Relaxed structures: La4S2TeSeH4

In La4S2TeSeH4, every La atom was replaced by Sc, Y or Lu. Each began in the structure of La4S2TeSeH4, and the atoms and the lattice relaxed within its symmetry.

Sc4S2TeSeH4 (C2/m), relaxed in PBEsol:
{"group": "C2/m", "cell": {"a": 16.044, "b": 3.543, "c": 6.146, "beta": 112.45}, "sites": [["H", "4i", 0.1275, 0, 0.7947], ["H", "4i", 0.1281, 0.5, 0.2956], ["S", "4i", 0.2498, 0, 0.2466], ["Sc", "4i", 0.1326, 0.5, 0.9718], ["Sc", "4i", 0.1369, 0, 0.4659], ["Se", "2a", 0, 0, 0], ["Te", "2d", 0, 0.5, 0.5]]}

Y4S2TeSeH4 (C2/m), relaxed in PBEsol:
{"group": "C2/m", "cell": {"a": 16.728, "b": 3.792, "c": 6.58, "beta": 113.08}, "sites": [["H", "4i", 0.1293, 0, 0.7962], ["H", "4i", 0.1299, 0.5, 0.2976], ["S", "4i", 0.2498, 0, 0.247], ["Se", "2a", 0, 0, 0], ["Te", "2d", 0, 0.5, 0.5], ["Y", "4i", 0.1317, 0.5, 0.9702], ["Y", "4i", 0.1358, 0, 0.4654]]}

Lu4S2TeSeH4 (C2/m), relaxed in PBEsol:
{"group": "C2/m", "cell": {"a": 16.507, "b": 3.688, "c": 6.399, "beta": 112.73}, "sites": [["H", "4i", 0.129, 0, 0.7964], ["H", "4i", 0.1292, 0.5, 0.2965], ["Lu", "4i", 0.1318, 0.5, 0.9704], ["Lu", "4i", 0.136, 0, 0.4655], ["S", "4i", 0.2498, 0, 0.2472], ["Se", "2a", 0, 0, 0], ["Te", "2d", 0, 0.5, 0.5]]}

Y4S2TeSeH4 (C2/m), held on the lattice of La4S2TeSeH4, relaxed in r2SCAN:
{"group": "C2/m", "cell": {"a": 17.603, "b": 4.122, "c": 7.151, "beta": 113.88}, "sites": [["H", "4i", 0.1304, 0.5, 0.2951], ["H", "4i", 0.1325, 0, 0.8051], ["S", "4i", 0.2486, 0, 0.2542], ["Se", "2a", 0, 0, 0], ["Te", "2d", 0, 0.5, 0.5], ["Y", "4i", 0.1309, 0.5, 0.9725], ["Y", "4i", 0.1355, 0, 0.463]]}

Y4S2TeSeH4 (C2/m), held on the lattice of La4S2TeSeH4, relaxed in PBEsol:
{"group": "C2/m", "cell": {"a": 17.227, "b": 4.071, "c": 7.061, "beta": 114.11}, "sites": [["H", "4i", 0.1305, 0.5, 0.2966], ["H", "4i", 0.1317, 0, 0.8015], ["S", "4i", 0.2489, 0, 0.2515], ["Se", "2a", 0, 0, 0], ["Te", "2d", 0, 0.5, 0.5], ["Y", "4i", 0.1318, 0.5, 0.9723], ["Y", "4i", 0.1358, 0, 0.4639]]}
